Relaxed structures: NaSnBr3

The Na and Sn atoms of NaSnBr3 were arranged in different patterns on the sites that they share. All patterns used one cell of 20 atoms with 8 of these sites, and the atoms and the lattice relaxed.

NaSnBr3 (P21), relaxed in rev-vdW-DF2 (VASP):
{"group": "P2_1", "cell": {"a": 4.289, "b": 7.328, "c": 10.417, "beta": 101.88}, "sites": [["Br", "2a", 0.0742, 0.8362, 0.1487], ["Br", "2a", 0.2496, 0.161, 0.4994], ["Br", "2a", 0.4175, 0.8322, 0.8355], ["Na", "2a", 0.157, 0.4997, 0.3131], ["Sn", "2a", 0.3519, 0.5054, 0.7036]]}

NaSnBr3 (P1), Cm order with 57% unlike pairs, relaxed in rev-vdW-DF2 (VASP):
20
Lattice="-4.2891 -0.0549 7.3616 -4.2914 0.0551 -7.3629 -2.1449 -10.1452 0.0763" pbc="T T T"
Br -4.292 -1.619 -4.923
Na -6.437 -6.972 -3.626
Na -6.438 -3.119 -3.607
Br -4.292 -5.052 -2.603
Br -6.434 -8.593 -1.152
Br -6.434 -1.536 -1.108
Br -2.144 -1.536 -1.108
Sn -8.579 -7.079 0.067
Sn -4.289 -7.079 0.067
Sn -8.578 -3.066 0.088
Sn -4.288 -3.067 0.088
Br -6.435 -5.082 1.361
Br -2.144 -5.082 1.362
Br -8.581 -8.506 2.395
Br -4.29 -8.506 2.396
Br -4.291 -1.673 2.439
Na -6.436 -7.027 3.737
Na -6.436 -3.174 3.756
Br -4.291 -5.107 4.759
Br -6.433 -8.648 6.211

NaSnBr3 (P1), Cm order with 14% unlike pairs, relaxed in rev-vdW-DF2 (VASP):
20
Lattice="-4.2788 0.3333 8.2554 -4.3816 -0.4541 -8.3153 -2.3118 -8.523 -0.5608" pbc="T T T"
Br -4.407 -1.465 -6.83
Sn -6.58 -2.184 -4.792
Na -6.691 -6.221 -4.187
Br -4.428 -3.943 -3.618
Br -6.527 -1.594 -1.563
Br -2.197 -1.534 -1.533
Br -6.79 -6.117 -1.306
Br -2.46 -6.057 -1.276
Sn -8.372 -3.51 -0.532
Sn -4.042 -3.449 -0.502
Na -8.918 -7.66 -0.077
Na -4.587 -7.599 -0.047
Br -4.356 -1.071 1.455
Br -6.447 -4.115 1.619
Br -2.117 -4.055 1.649
Br -8.785 -7.312 2.923
Br -4.454 -7.252 2.953
Sn -6.529 -1.79 3.493
Na -6.64 -5.827 4.099
Br -4.377 -3.55 4.667
